Ta2NbAu6 (R-3m)

Ta2NbAu6 was modelled from NbAu2 (P6/mmm) by replacing 66.7% of the Nb by Ta in an ordered pattern.

r2SCAN: meta-GGA DFT (our DFT code), gave the structure
HSE06: hybrid DFT (our DFT code), relaxed for itself
PBEsol: plane-wave DFT (our DFT code), relaxed for itself
RPA@r2SCAN: random-phase approximation (VASP), at the r2SCAN geometry

Computing times, on virtual CPUs of a shared AMD EPYC server
Method | k-points | One run
r2SCAN (our DFT code) | 6×6×6 | 39 s on 1 CPU
PBEsol (our DFT code) | 6×6×6 | 32 s on 1 CPU
LAK (VASP) | 6×6×6 | not given
HSE06 (our DFT code) | 6×6×6 | 92 s on 6 CPUs
RPA@r2SCAN (VASP) | n/a | not given
PBEsol+DMFT (w2dynamics) | 6×6×6 | not given
One run is the wall time to compute the 9-atom cell from scratch, at fixed geometry with those k-points, plus any analysis of its bands, orbitals and charges, which differs between methods. The RPA's time for a cell covers about twenty starts of its program, on the primitive cell and several k-meshes, which count as one run. DMFT's k-points and times are for primitive cells, which can have fewer atoms, and one run covers its bands and all the iterations of its loop.

The RPA's numerical error is about 5 meV per atom in a crystal with a clear gap and 15 in one without, or at times three times that, so it doesn't resolve smaller differences. HSE06 tends to make a metal's bands too wide and its moments too large, so a GGA is often nearer to measurement. The density of states is a broadened average over interpolated bands, and can be 20% or more from the value at the Fermi level itself.

Property | Method and value
Formation energy (eV/atom) | r2SCAN gives −0.096, HSE06 gives −0.082, PBEsol gives −0.145, RPA@r2SCAN gives −0.078
Volume per atom (Å³) | r2SCAN gives 17.15, HSE06 gives 17.08, PBEsol gives 16.81
Bulk modulus (GPa) | HSE06 gives 203, PBEsol gives 214
Density of states within 0.4 eV of E_F (states/eV per atom) | r2SCAN gives 0.32, HSE06 gives 0.24, PBEsol gives 0.34
Shear modulus (GPa) | HSE06 gives 73, PBEsol gives 75
Debye temperature from elasticity (K) | HSE06 gives 263, PBEsol gives 266

It has no band gap in r2SCAN, and the states at the Fermi level are mainly Ta d and Nb d. It has none in HSE06 either. Dynamical mean-field theory (PBEsol+DMFT in w2dynamics; U = 3 eV and J = 0.48 eV on Nb d) describes the paramagnet at 600 K. Such results depend on U and J. The paramagnet is a Fermi liquid. It has a mass enhancement of 1.0 and no large unscreened d moment.

At 0 K, r2SCAN finds no imaginary vibration at the zone centre. In RPA@r2SCAN (VASP), at the r2SCAN geometry, this crystal's energy of mixing from NbAu2 and TaAu2 in the P6/mmm structure is 1.7 meV/atom. Between two structures, the frozen 4f shell of Ta can add up to 5 meV per atom for each 1% by which their volumes differ.

{"space_group": "R-3m (No. 166, hexagonal axes)", "abc_angstrom": [8.056, 8.056, 8.239], "angles": [90, 90, 120], "sites": [["Nb", "3a", 0, 0, 0], ["Ta", "6c", 0, 0, 0.3322], ["Au", "18g", 0, 0.3332, 0.5]]}